Relaxed structures: PdSi

In PdSi, one Si atom in 16 was replaced by Ga, As or Sn. All runs used one cell of 32 atoms, in which the atoms and the lattice relaxed.

Ga substituting for Si in PdSi (P213), 1 in 16, relaxed in r2SCAN (VASP):
{"group": "R3", "cell": {"a": 13.688, "c": 8.402}, "sites": [["Ga", "3a", 0, 0, 0.6543], ["Pd", "3a", 0, 0, 0.3411], ["Pd", "9b", 0.0017, 0.5014, 0.3422], ["Pd", "9b", 0.0215, 0.137, 0.8906], ["Pd", "9b", 0.0229, 0.6371, 0.887], ["Pd", "9b", 0.029, 0.2182, 0.2194], ["Pd", "9b", 0.1838, 0.4629, 0.2147], ["Si", "9b", 0.0012, 0.5019, 0.6542], ["Si", "9b", 0.0509, 0.8536, 0.4489], ["Si", "9b", 0.0532, 0.3544, 0.4483], ["Si", "9b", 0.1357, 0.1158, 0.1162], ["Si", "9b", 0.1491, 0.7003, 0.4466]]}

Ga substituting for Si in PdSi (P213), 1 in 16, relaxed in PBE (VASP):
{"group": "R3", "cell": {"a": 13.798, "c": 8.472}, "sites": [["Ga", "3a", 0, 0, 0.6554], ["Pd", "3a", 0, 0, 0.3413], ["Pd", "9b", 0.0015, 0.5013, 0.3419], ["Pd", "9b", 0.0217, 0.1375, 0.8908], ["Pd", "9b", 0.0226, 0.6368, 0.8867], ["Pd", "9b", 0.0291, 0.2181, 0.22], ["Pd", "9b", 0.1839, 0.4628, 0.2149], ["Si", "9b", 0.001, 0.5019, 0.6552], ["Si", "9b", 0.0515, 0.8544, 0.4482], ["Si", "9b", 0.0532, 0.355, 0.448], ["Si", "9b", 0.1361, 0.1154, 0.1157], ["Si", "9b", 0.1482, 0.6997, 0.4465]]}
